Crystal record: PbSnNCl (R3m)

The starting structure is that of PbSnS2 (R-3m), with S replaced by equal parts of N and Cl in one ordered arrangement.

How was it computed?
VASP relaxed the cell in PBEsol, with PBE PAW potentials (N, Cl, Sn_d, Pb_d), a 520 eV cutoff, Gaussian smearing of 0.1 eV. A copy was also relaxed with the machine-learned potential PET-MAD-S 1.6.

Computing times, on virtual CPUs of a shared server
Method | k-points | One run
PBEsol (VASP) | 12×12×12 | 4.4 min on 1 CPU
r2SCAN+D3(BJ) (VASP) | 12×12×12 | 13 min on 1 CPU
PET-MAD-S 1.6 | n/a | under 1 s on 1 CPU
One run is the wall time to compute the 4-atom cell from scratch, at fixed geometry with those k-points, plus any analysis of its bands, orbitals and charges, which differs between methods.

A machine-learned potential finds that this structure, once disturbed, distorts and gains at least 82 meV per atom. The density of states is a broadened average over interpolated bands, and can be 20% or more from the value at the Fermi level itself. The Fermi velocity is from interpolated bands, which at times puts it 10 to 20% too low.

Where are the atoms?
Trigonal, R3m (No. 160, hexagonal axes), with a = 3.591 Å, c = 22.515 Å
N 3a (0, 0, 0.7545)
Cl 3a (0, 0, 0.2553)
Sn 3a (0, 0, 0.4744)
Pb 3a (0, 0, 0.0158)

What does the calculation predict?
Property | PBEsol | PET-MAD-S 1.6
Formation energy (eV/atom) | −0.096 | −0.122
Volume per atom (Å³) | 20.95 | 22.55
Bulk modulus (GPa) | n/a | 33
Density of states at E_F (states/eV per atom) | 0.21 | n/a
Mean Fermi velocity (10⁵ m/s) | 4.8 | n/a

It has no band gap in PBEsol. With 16×16×16 k-points in place of 12×12×12, PBEsol gives a mean Fermi velocity of 5.2 × 10⁵ m/s.

What is known of its stability?
At 0 K, PET-MAD-S 1.6 finds it unstable, with imaginary vibration in a supercell of 16 atoms (down to 94i cm⁻¹).